Crystal record: BaSr5ZrO8 (Immm)

BaSr5ZrO8 was built from Sr6ZrO8 (Fm-3m) by replacing 16.7% of the Sr by Ba in an ordered pattern.

Structure relaxed by r2SCAN in the program VASP. Also run on that structure: G0W0@HSE06 (VASP). Relaxed separately: PBEsol (VASP).

Computing times, on virtual CPUs of a shared Intel Xeon server
Method | k-points | One run
r2SCAN (VASP) | 4×4×4 | 4.3 min on 4 CPUs
PBEsol (VASP) | 4×4×4 | 3.9 min on 2 CPUs
HSE06 (VASP) | 2×2×2 | 6.2 min on 16 CPUs
G0W0@HSE06 (VASP) | 2×2×2 | 43 min on 16 CPUs
evGW0@PBEsol (VASP) | 2×2×2 | 44 min on 16 CPUs
One run is the wall time to compute the 15-atom cell from scratch, at fixed geometry with those k-points, plus any analysis of its bands, orbitals and charges, which differs between methods. Semilocal runs correct the energies, forces and stresses of HSE06 (VASP) for a coarse k-mesh, and a single run's time leaves them out.

The G0W0@HSE06 gap is rough, as its basis and k-mesh aren't fully converged.

data_BaSr5ZrO8
_symmetry_space_group_name_H-M 'Immm'
_symmetry_Int_Tables_number 71
_cell_length_a 7.174
_cell_length_b 7.347
_cell_length_c 10.281
_cell_angle_alpha 90
_cell_angle_beta 90
_cell_angle_gamma 90
loop_
_atom_site_label
_atom_site_fract_x
_atom_site_fract_y
_atom_site_fract_z
O1 0.5 0 0.2441
O2 0 0 0.2105
O3 0.2126 0.2038 0
Ba1 0 0.5 0
Sr1 0.25 0.25 0.25
Sr2 0.5 0 0
Zr1 0 0 0

Band gap (eV): r2SCAN gives 3.84, G0W0@HSE06 gives 5.37, PBEsol gives 3.27
Formation energy (eV/atom): r2SCAN gives −3.163, PBEsol gives −2.976
Volume per atom (Å³): r2SCAN gives 18.06, PBEsol gives 17.67
Bulk modulus (GPa): r2SCAN gives 90, PBEsol gives 91
Harmonic-mean electron mass (m_e): r2SCAN gives 0.615, PBEsol gives 0.648
Shear modulus (GPa): r2SCAN gives 55, PBEsol gives 55

In r2SCAN the gap is direct; the valence edge is mainly O p. The self-consistent evGW0@PBEsol in the program VASP gives a band gap of 5.11 eV. The force field rigid-ion Morse disagrees on the shear modulus, giving 38 GPa.

At 0 K, the machine-learned potential SevenNet-l3i5 finds no imaginary vibration at the zone centre. Its r2SCAN energy of mixing from Sr6ZrO8 and Ba6ZrO8 in the Fm-3m structure is +14 meV/atom.